Relaxed structures: TaW3S5Se3

In TaW3S5Se3, one Se atom in 6 (site 3 of 3) was replaced by As, Br or Sb. All runs used one cell of 24 atoms, in which the atoms and the lattice relaxed.

TaW3S5Se3 (P1), relaxed in HSE06+D3(BJ):
24
Lattice="1.1665 3.2039 -5.4274 1.1642 -3.2086 -5.4307 -11.2217 -1.61 -5.1938" pbc="T T T"
Se -7.92 -1.612 -14.013
Ta -6.669 -1.612 -11.782
S -8.394 -3.215 -11.234
S -8.393 -0.009 -11.233
S -2.343 -1.608 -10.873
S -5.322 -0.01 -10.576
W -1.026 -0.005 -9.677
W -7.24 -3.212 -9.149
W -7.239 -0.005 -9.147
Se -9.085 -1.61 -8.583
Se -3.053 -3.21 -8.194
Se -3.052 -0.003 -8.192
S -5.967 -1.611 -7.912
S -5.966 1.595 -7.91
Se 0.209 -0.005 -7.486
W -1.625 -1.607 -6.905
W -1.623 1.599 -6.904
Ta -7.834 -1.609 -6.353
S -3.509 -1.606 -5.444
S -6.487 -0.008 -5.147
S -0.503 -1.607 -4.802
S -0.502 1.599 -4.801
W -2.191 -0.003 -4.248
Se -0.957 -0.002 -2.057

As substituting for Se (site 3 of 3) in TaW3S5Se3 (P1), 1 in 6, relaxed in r2SCAN+D3(BJ):
24
Lattice="1.1954 3.2638 -5.5268 1.1935 -3.2646 -5.5277 -11.6073 -1.6361 -5.3093" pbc="T T T"
Se -8.142 -1.639 -14.276
Ta -6.894 -1.618 -12.011
S -8.632 -0.005 -11.457
S -8.605 -3.269 -11.446
S -2.399 -1.629 -11.07
S -5.548 -0.006 -10.776
W -1.096 0 -9.857
W -7.482 -3.268 -9.319
W -7.488 -0.004 -9.346
Se -9.336 -1.633 -8.749
Se -3.116 -3.264 -8.337
As -3.135 0 -8.346
S -6.22 -1.622 -8.081
S -6.219 1.612 -8.08
Se 0.128 -0.001 -7.634
W -1.709 -1.621 -7.026
W -1.708 1.622 -7.027
Ta -8.089 -1.655 -6.483
S -3.595 -1.636 -5.543
S -6.763 -0.005 -5.264
S -0.602 -1.623 -4.889
S -0.602 1.622 -4.889
W -2.292 -0.001 -4.344
Se -1.076 0 -2.117

As substituting for Se (site 3 of 3) in TaW3S5Se3 (P1), 1 in 6, relaxed in rVV10:
24
Lattice="1.216 3.3101 -5.6028 1.214 -3.3117 -5.6041 -11.7219 -1.66 -5.3642" pbc="T T T"
Se -8.228 -1.659 -14.469
Ta -6.948 -1.656 -12.173
S -8.694 -3.316 -11.601
S -8.703 -0.005 -11.605
S -2.415 -1.654 -11.213
S -5.594 -0.007 -10.917
W -1.092 -0.001 -9.979
W -7.556 -0.004 -9.454
W -7.548 -3.314 -9.446
Se -9.443 -1.661 -8.866
As -3.183 -0.001 -8.458
Se -3.15 -3.312 -8.444
S -6.266 -1.652 -8.181
S -6.265 1.641 -8.181
Se 0.165 -0.002 -7.724
W -1.714 -1.641 -7.113
W -1.712 1.64 -7.113
Ta -8.163 -1.665 -6.569
S -3.631 -1.66 -5.61
S -6.812 -0.006 -5.325
S -0.59 -1.648 -4.944
S -0.59 1.646 -4.943
W -2.306 -0.002 -4.395
Se -1.065 -0.001 -2.13

As substituting for Se (site 3 of 3) in TaW3S5Se3 (P1), 1 in 6, relaxed in HSE06+D3(BJ):
24
Lattice="1.1786 3.2103 -5.4316 1.1757 -3.2085 -5.4311 -11.144 -1.6096 -5.1529" pbc="T T T"
Se -7.828 -1.622 -13.981
Ta -6.578 -1.556 -11.742
S -8.274 -3.214 -11.191
S -8.351 -0.004 -11.223
S -2.307 -1.599 -10.876
S -5.197 -0.006 -10.516
W -1 0.005 -9.676
W -7.164 -0.005 -9.157
W -7.159 -3.215 -9.075
Se -9.005 -1.596 -8.55
Se -3.02 -3.206 -8.189
As -3.042 0.002 -8.202
S -5.888 -1.576 -7.881
S -5.885 1.563 -7.881
Se 0.228 0.001 -7.485
W -1.606 -1.593 -6.899
W -1.604 1.599 -6.903
Ta -7.756 -1.664 -6.309
S -3.487 -1.606 -5.445
S -6.44 -0.007 -5.112
S -0.489 -1.594 -4.789
S -0.491 1.597 -4.793
W -2.178 0 -4.253
Se -0.955 0.002 -2.06

Br substituting for Se (site 3 of 3) in TaW3S5Se3 (P1), 1 in 6, relaxed in r2SCAN+D3(BJ):
24
Lattice="1.184 3.2553 -5.5114 1.1843 -3.2546 -5.511 -11.5294 -1.6268 -5.2985" pbc="T T T"
Se -8.112 -1.626 -14.23
Ta -6.86 -1.627 -11.988
S -8.581 -3.253 -11.407
S -8.58 0.001 -11.407
S -2.399 -1.632 -11.045
S -5.525 0.002 -10.753
W -1.077 0 -9.864
W -7.444 -3.255 -9.288
W -7.446 0.001 -9.287
Se -9.297 -1.627 -8.72
Se -3.118 -3.255 -8.331
Br -3.187 0 -8.342
S -6.169 -1.627 -8.045
S -6.168 1.63 -8.045
Se 0.132 0 -7.624
W -1.689 -1.644 -7.005
W -1.689 1.644 -7.005
Ta -8.045 -1.625 -6.477
S -3.583 -1.622 -5.533
S -6.708 0.001 -5.24
S -0.556 -1.642 -4.895
S -0.555 1.642 -4.896
W -2.255 0 -4.33
Se -1.02 0 -2.093

Br substituting for Se (site 3 of 3) in TaW3S5Se3 (P1), 1 in 6, relaxed in rVV10:
24
Lattice="1.2045 3.303 -5.5914 1.2046 -3.3023 -5.5909 -11.6548 -1.6508 -5.3596" pbc="T T T"
Se -8.202 -1.65 -14.431
Ta -6.921 -1.652 -12.154
S -8.669 -3.301 -11.566
S -8.667 0.001 -11.567
S -2.421 -1.656 -11.198
S -5.567 0.002 -10.901
W -1.077 0 -10
W -7.516 -3.302 -9.415
W -7.518 0.001 -9.415
Se -9.408 -1.651 -8.841
Br -3.234 0 -8.459
Se -3.159 -3.303 -8.448
S -6.223 -1.651 -8.152
S -6.223 1.653 -8.152
Se 0.159 0 -7.723
W -1.699 -1.669 -7.097
W -1.699 1.669 -7.097
Ta -8.126 -1.649 -6.563
S -3.625 -1.646 -5.607
S -6.77 0.001 -5.308
S -0.549 -1.666 -4.956
S -0.548 1.667 -4.956
W -2.274 0 -4.386
Se -1.012 0 -2.113

Br substituting for Se (site 3 of 3) in TaW3S5Se3 (P1), 1 in 6, relaxed in HSE06+D3(BJ):
24
Lattice="1.1653 3.2005 -5.4165 1.1659 -3.1999 -5.416 -11.1245 -1.5987 -5.1591" pbc="T T T"
Se -7.85 -1.598 -13.958
Ta -6.594 -1.6 -11.75
S -8.319 -3.198 -11.18
S -8.317 0.001 -11.18
S -2.324 -1.605 -10.849
S -5.254 0.003 -10.528
W -0.999 0 -9.667
W -7.168 -3.199 -9.09
W -7.169 0.001 -9.088
Se -9.017 -1.599 -8.543
Se -3.039 -3.2 -8.184
Br -3.086 0 -8.187
S -5.883 -1.6 -7.863
S -5.883 1.603 -7.863
Se 0.233 0.001 -7.467
W -1.598 -1.611 -6.883
W -1.598 1.612 -6.883
Ta -7.761 -1.597 -6.334
S -3.489 -1.595 -5.432
S -6.417 0.001 -5.109
S -0.46 -1.614 -4.794
S -0.46 1.614 -4.795
W -2.159 0 -4.236
Se -0.911 0 -2.035

Sb substituting for Se (site 3 of 3) in TaW3S5Se3 (P1), 1 in 6, relaxed in r2SCAN+D3(BJ):
24
Lattice="1.1876 3.2621 -5.5362 1.1872 -3.2643 -5.5375 -11.7655 -1.6335 -5.368" pbc="T T T"
Se -8.3 -1.632 -14.345
Ta -7.05 -1.636 -12.081
S -8.772 -3.267 -11.512
S -8.776 -0.004 -11.515
S -2.402 -1.633 -11.083
S -5.72 -0.005 -10.85
W -1.093 -0.001 -9.874
W -7.63 -3.264 -9.396
W -7.643 -0.002 -9.394
Se -9.488 -1.637 -8.809
Sb -3.442 -0.001 -8.43
Se -3.099 -3.264 -8.349
S -6.376 -1.629 -8.143
S -6.375 1.622 -8.143
Se 0.124 -0.001 -7.65
W -1.699 -1.611 -7.023
W -1.699 1.608 -7.023
Ta -8.238 -1.632 -6.545
S -3.59 -1.633 -5.546
S -6.895 -0.004 -5.321
S -0.588 -1.627 -4.896
S -0.589 1.626 -4.895
W -2.276 -0.001 -4.362
Se -1.071 0 -2.115

Sb substituting for Se (site 3 of 3) in TaW3S5Se3 (P1), 1 in 6, relaxed in rVV10:
24
Lattice="1.2056 3.3074 -5.6126 1.2054 -3.3089 -5.6135 -11.9138 -1.6551 -5.4351" pbc="T T T"
Se -8.422 -1.653 -14.549
Ta -7.141 -1.66 -12.252
S -8.891 -3.311 -11.675
S -8.891 -0.002 -11.677
S -2.423 -1.655 -11.225
S -5.791 -0.003 -11.005
W -1.093 0 -9.993
W -7.731 -3.308 -9.529
W -7.743 -0.001 -9.524
Se -9.629 -1.659 -8.937
Se -3.141 -3.309 -8.457
Sb -3.509 -0.001 -8.543
S -6.456 -1.654 -8.255
S -6.456 1.649 -8.255
Se 0.164 -0.001 -7.739
W -1.706 -1.624 -7.112
W -1.706 1.622 -7.113
Ta -8.347 -1.651 -6.639
S -3.629 -1.654 -5.612
S -6.981 -0.002 -5.395
S -0.578 -1.651 -4.953
S -0.579 1.651 -4.953
W -2.294 -0.001 -4.411
Se -1.061 0 -2.129
